Relaxed structures: TaPd

In TaPd, a fraction x of the Ta atoms was replaced by V. Every composition used one cell of 8 atoms with 4 of these sites, and the atoms and the lattice relaxed.

TaVPd2 (P4mm), relaxed in PBEsol (our DFT code):
{"group": "P4mm", "cell": {"a": 3.191, "c": 5.89}, "sites": [["Pd", "1a", 0, 0, 0.3547], ["Pd", "1b", 0.5, 0.5, 0.6286], ["Ta", "1a", 0, 0, 0.8723], ["V", "1b", 0.5, 0.5, 0.1444]]}

TaVPd2 (P4mm), relaxed in optPBE-vdW (VASP):
{"group": "P4mm", "cell": {"a": 3.23, "c": 6.018}, "sites": [["Pd", "1a", 0, 0, 0.3524], ["Pd", "1b", 0.5, 0.5, 0.6306], ["Ta", "1a", 0, 0, 0.8744], ["V", "1b", 0.5, 0.5, 0.1426]]}

TaVPd2 (P4mm), relaxed in r2SCAN+rVV10 (our DFT code):
{"group": "P4mm", "cell": {"a": 3.188, "c": 5.95}, "sites": [["Pd", "1a", 0, 0, 0.3538], ["Pd", "1b", 0.5, 0.5, 0.6292], ["Ta", "1a", 0, 0, 0.8723], ["V", "1b", 0.5, 0.5, 0.1447]]}

TaVPd2 (P4mm), relaxed in HSE06 (our DFT code):
{"group": "P4mm", "cell": {"a": 3.178, "c": 6.015}, "sites": [["Pd", "1a", 0, 0, 0.3513], ["Pd", "1b", 0.5, 0.5, 0.6304], ["Ta", "1a", 0, 0, 0.874], ["V", "1b", 0.5, 0.5, 0.1443]]}

VPd (P4/nmm), relaxed in optPBE-vdW (VASP):
{"group": "P4/nmm", "origin": 2, "cell": {"a": 3.083, "c": 6.12}, "sites": [["Pd", "2c", 0.25, 0.25, 0.6497], ["V", "2c", 0.25, 0.25, 0.1193]]}

VPd (P4/nmm), relaxed in r2SCAN+rVV10 (our DFT code):
{"group": "P4/nmm", "origin": 2, "cell": {"a": 3.048, "c": 6.024}, "sites": [["Pd", "2c", 0.25, 0.25, 0.3518], ["V", "2c", 0.25, 0.25, 0.877]]}

VPd (P4/nmm), relaxed in HSE06 (our DFT code):
{"group": "P4/nmm", "origin": 2, "cell": {"a": 3.017, "c": 6.154}, "sites": [["Pd", "2c", 0.25, 0.25, 0.3492], ["V", "2c", 0.25, 0.25, 0.8801]]}
